Computed properties of Nb2S5 (P21/m)

This crystal was modelled from V2O5 (P21/m) by replacing O by S, then replacing V by Nb.

Our DFT code relaxed the cell in r2SCAN+D3(BJ), with our DFT code's soft PAW datasets, plane waves to 500 eV, Gaussian smearing of 0.1 eV. That geometry also served for G0W0@HSE06 (VASP) and the hybrid HSE12 (VASP). A copy was also relaxed with rVV10 (our DFT code).

Computing times, on virtual CPUs of a shared AMD EPYC server
Method | k-points | One run
r2SCAN+D3(BJ) (our DFT code) | 5×8×4 | 2 min on 1 CPU
rVV10 (our DFT code) | 5×8×4 | 70 s on 1 CPU
r2SCAN (our DFT code) | 5×8×4 | 59 s on 1 CPU
HLE17 (VASP) | 5×8×4 | not given
HSE12 (VASP) | 3×4×2 | not given
HSE06+D3(BJ) (VASP) | 3×4×2 | not given
G0W0@HSE06 (VASP) | 1×2×1 | not given
evGW0@r2SCAN (VASP) | 2×3×2 | not given
One run is the wall time to compute the 14-atom cell from scratch, at fixed geometry with those k-points, plus any analysis of its bands, orbitals and charges, which differs between methods.

The G0W0@HSE06 gap is rough, as its basis and k-mesh aren't fully converged. The formation energy's elemental references include the S8 molecule. HSE12 is a refit of the screened hybrid HSE06, with more exact exchange.

Band gap (eV): r2SCAN+D3(BJ) gives 0.73, G0W0@HSE06 gives 1.37, rVV10 gives 0.55, HSE12 gives 1.41
Formation energy (eV/atom): r2SCAN+D3(BJ) gives −0.942, rVV10 gives −0.884
Volume per atom (Å³): r2SCAN+D3(BJ) gives 23.11, rVV10 gives 23.70

In r2SCAN+D3(BJ) the gap is nearly direct; the valence edge is mainly S p; the conduction edge is mainly Nb d. The self-consistent evGW0@r2SCAN in the program VASP gives a band gap of 1.32 eV.

At 0 K, r2SCAN+D3(BJ) finds no imaginary vibration at the zone centre.

Monoclinic, P21/m (No. 11), with a = 7.909 Å, b = 4.718 Å, c = 8.672 Å, β = 91.5°
S 2e (0.051, 3/4, 0.166), 2e (0.743, 1/4, 0.296), 2e (0.550, 1/4, 0.667), 2e (0.341, 1/4, 0.016), 2e (0.132, 1/4, 0.474)
Nb 2e (0.189, 3/4, 0.409), 2e (0.244, 1/4, 0.783)

Nb has 6 S at 2.14 to 2.81 Å.